Relaxed structures: TiSi3O8

A uniaxial stress strained TiSi3O8 along [1-100]. Positive strain is tensile. Indices refer to the conventional cell of the ordered crystal (P3m1). The atoms and the rest of the lattice relaxed, so that the only stress is the imposed one.

TiSi3O8 (P3m1), -1.2% uniaxial strain along [1-100], relaxed in PBEsol (VASP):
{"group": "Cm", "cell": {"a": 9.208, "b": 5.411, "c": 9.004, "beta": 90.09}, "sites": [["O", "2a", 0.0001, 0.5, 0.4921], ["O", "2a", 0.0052, 0.5, 0.0139], ["O", "2a", 0.1694, 0.5, 0.2578], ["O", "2a", 0.3322, 0, 0.7295], ["O", "4b", 0.2465, 0.26, 0.0122], ["O", "4b", 0.2502, 0.25, 0.4927], ["Si", "2a", 0.1675, 0.5, 0.0796], ["Si", "2a", 0.168, 0.5, 0.4372], ["Si", "2a", 0.3326, 0, 0.5493], ["Ti", "2a", 0.3315, 0, 0.9309]]}

TiSi3O8 (P3m1), +1.2% uniaxial strain along [1-100], relaxed in PBEsol (VASP):
{"group": "Cm", "cell": {"a": 9.432, "b": 5.352, "c": 8.952, "beta": 90.09}, "sites": [["O", "2a", 0.1645, 0.5, 0.73], ["O", "2a", 0.3346, 0, 0.2577], ["O", "2a", 0.4935, 0, 0.013], ["O", "2a", 0.4999, 0, 0.4926], ["O", "4b", 0.2499, 0.2501, 0.4929], ["O", "4b", 0.254, 0.2407, 0.0118], ["Si", "2a", 0.1655, 0.5, 0.5486], ["Si", "2a", 0.3342, 0, 0.4382], ["Si", "2a", 0.3346, 0, 0.0784], ["Ti", "2a", 0.1653, 0.5, 0.9322]]}

TiSi3O8 (P3m1), +2.4% uniaxial strain along [1-100], relaxed in PBEsol (VASP):
{"group": "Cm", "cell": {"a": 9.544, "b": 5.324, "c": 8.924, "beta": 90.16}, "sites": [["O", "2a", 0.0001, 0.5, 0.493], ["O", "2a", 0.1633, 0.5, 0.7302], ["O", "2a", 0.3369, 0, 0.2577], ["O", "2a", 0.4925, 0, 0.0118], ["O", "4b", 0.2501, 0.25, 0.4929], ["O", "4b", 0.2538, 0.241, 0.0119], ["Si", "2a", 0.1648, 0.5, 0.5483], ["Si", "2a", 0.3354, 0, 0.4387], ["Si", "2a", 0.3354, 0, 0.0777], ["Ti", "2a", 0.1637, 0.5, 0.9329]]}

TiSi3O8 (P3m1), +2.4% uniaxial strain along [1-100], other dimensions held, relaxed in PBEsol (VASP):
{"group": "Cm", "cell": {"a": 9.544, "b": 5.381, "c": 8.979, "beta": 90.0}, "sites": [["O", "2a", 0.0001, 0.5, 0.4929], ["O", "2a", 0.1642, 0.5, 0.7303], ["O", "2a", 0.3358, 0, 0.2576], ["O", "2a", 0.4926, 0, 0.0116], ["O", "4b", 0.2501, 0.25, 0.4929], ["O", "4b", 0.2537, 0.2404, 0.012], ["Si", "2a", 0.1654, 0.5, 0.5485], ["Si", "2a", 0.3347, 0, 0.0777], ["Si", "2a", 0.3348, 0, 0.4384], ["Ti", "2a", 0.1648, 0.5, 0.9332]]}
